Relaxed structures: Zr4ZnCdO

In Zr4ZnCdO, every O atom was replaced by C, N or S. Each began in the structure of Zr4ZnCdO, and the atoms and the lattice relaxed within its symmetry.

Zr4ZnCdC (P-1), relaxed in PBEsol:
{"group": "P-1", "cell": {"a": 6.013, "b": 6.698, "c": 7.012, "alpha": 103.78, "beta": 95.63, "gamma": 106.24}, "sites": [["C", "2i", 0.0032, 0.2506, 0.9994], ["Cd", "2i", 0.4188, 0.2676, 0.6607], ["Zn", "2i", 0.4152, 0.7745, 0.6701], ["Zr", "2i", 0.1445, 0.3699, 0.3342], ["Zr", "2i", 0.1452, 0.8691, 0.3331], ["Zr", "2i", 0.2421, 0.5499, 0.9435], ["Zr", "2i", 0.2466, 0.0465, 0.9514]]}

Zr4ZnCdC (P-1), relaxed in HSE06:
{"group": "P-1", "cell": {"a": 6.102, "b": 6.776, "c": 7.069, "alpha": 103.88, "beta": 95.68, "gamma": 106.14}, "sites": [["C", "2i", 0.0023, 0.2503, 0.9989], ["Cd", "2i", 0.4208, 0.2698, 0.6612], ["Zn", "2i", 0.4174, 0.7736, 0.6717], ["Zr", "2i", 0.1418, 0.3683, 0.3316], ["Zr", "2i", 0.1424, 0.8687, 0.3317], ["Zr", "2i", 0.2388, 0.549, 0.9452], ["Zr", "2i", 0.242, 0.0451, 0.9498]]}

Zr4ZnCdN (P-1), relaxed in PBEsol:
{"group": "P-1", "cell": {"a": 6.007, "b": 6.614, "c": 6.94, "alpha": 103.74, "beta": 95.6, "gamma": 106.05}, "sites": [["Cd", "2i", 0.4222, 0.2688, 0.6628], ["N", "2i", 0.0028, 0.25, 0.9998], ["Zn", "2i", 0.4169, 0.776, 0.6737], ["Zr", "2i", 0.1374, 0.3706, 0.3393], ["Zr", "2i", 0.1387, 0.8674, 0.3374], ["Zr", "2i", 0.2382, 0.55, 0.9488], ["Zr", "2i", 0.2437, 0.0481, 0.9587]]}

Zr4ZnCdN (P-1), relaxed in HSE06:
{"group": "P-1", "cell": {"a": 6.062, "b": 6.686, "c": 7.012, "alpha": 103.74, "beta": 95.41, "gamma": 106.07}, "sites": [["Cd", "2i", 0.4209, 0.2688, 0.6623], ["N", "2i", 0.0022, 0.2496, 0.9996], ["Zn", "2i", 0.4177, 0.7758, 0.6745], ["Zr", "2i", 0.1352, 0.3712, 0.3374], ["Zr", "2i", 0.1376, 0.8648, 0.335], ["Zr", "2i", 0.2371, 0.55, 0.9514], ["Zr", "2i", 0.2415, 0.0475, 0.9586]]}

Zr4ZnCdS (P-1), relaxed in PBEsol:
{"group": "P-1", "cell": {"a": 6.034, "b": 7.096, "c": 7.126, "alpha": 104.25, "beta": 107.14, "gamma": 95.29}, "sites": [["Cd", "2i", 0.4226, 0.6632, 0.7543], ["S", "2i", 0.0135, 0.0063, 0.7573], ["Zn", "2i", 0.4231, 0.669, 0.2898], ["Zr", "2i", 0.1417, 0.3609, 0.366], ["Zr", "2i", 0.1659, 0.3728, 0.8952], ["Zr", "2i", 0.268, 0.9176, 0.0547], ["Zr", "2i", 0.2718, 0.9489, 0.5469]]}

Zr4ZnCdS (P-1), relaxed in HSE06:
{"group": "P-1", "cell": {"a": 6.155, "b": 7.145, "c": 7.145, "alpha": 104.23, "beta": 106.86, "gamma": 95.34}, "sites": [["Cd", "2i", 0.426, 0.6652, 0.757], ["S", "2i", 0.0134, 0.0041, 0.7551], ["Zn", "2i", 0.4285, 0.671, 0.2914], ["Zr", "2i", 0.1383, 0.3638, 0.3621], ["Zr", "2i", 0.1597, 0.3725, 0.896], ["Zr", "2i", 0.2632, 0.9204, 0.0557], ["Zr", "2i", 0.2702, 0.9519, 0.5467]]}

Zr4ZnCdN (P-1), held on the lattice of Zr4ZnCdO, relaxed in r2SCAN:
{"group": "P-1", "cell": {"a": 5.987, "b": 6.73, "c": 6.993, "alpha": 103.9, "beta": 94.66, "gamma": 106.46}, "sites": [["Cd", "2i", 0.4194, 0.268, 0.661], ["N", "2i", 0.0026, 0.2498, 0.9995], ["Zn", "2i", 0.4162, 0.7759, 0.673], ["Zr", "2i", 0.1398, 0.3712, 0.3381], ["Zr", "2i", 0.1422, 0.8678, 0.3363], ["Zr", "2i", 0.2399, 0.5507, 0.9479], ["Zr", "2i", 0.2452, 0.0479, 0.9571]]}

Zr4ZnCdN (P-1), held on the lattice of Zr4ZnCdO, relaxed in PBEsol:
{"group": "P-1", "cell": {"a": 5.959, "b": 6.603, "c": 6.948, "alpha": 103.71, "beta": 94.99, "gamma": 106.17}, "sites": [["Cd", "2i", 0.4199, 0.2675, 0.6614], ["N", "2i", 0.0029, 0.2501, 0.9998], ["Zn", "2i", 0.4149, 0.7758, 0.6726], ["Zr", "2i", 0.1373, 0.3704, 0.3382], ["Zr", "2i", 0.139, 0.8671, 0.3361], ["Zr", "2i", 0.2404, 0.5508, 0.9491], ["Zr", "2i", 0.2457, 0.0488, 0.9593]]}

Zr4ZnCdN (P-1), held on the lattice of Zr4ZnCdO, relaxed in HSE06:
{"group": "P-1", "cell": {"a": 5.986, "b": 6.705, "c": 7.019, "alpha": 103.79, "beta": 94.7, "gamma": 106.43}, "sites": [["Cd", "2i", 0.4178, 0.2678, 0.6606], ["N", "2i", 0.0025, 0.2498, 0.9995], ["Zn", "2i", 0.4152, 0.7751, 0.6728], ["Zr", "2i", 0.1363, 0.3707, 0.3354], ["Zr", "2i", 0.1392, 0.8652, 0.3332], ["Zr", "2i", 0.2394, 0.5509, 0.951], ["Zr", "2i", 0.2434, 0.0479, 0.958]]}
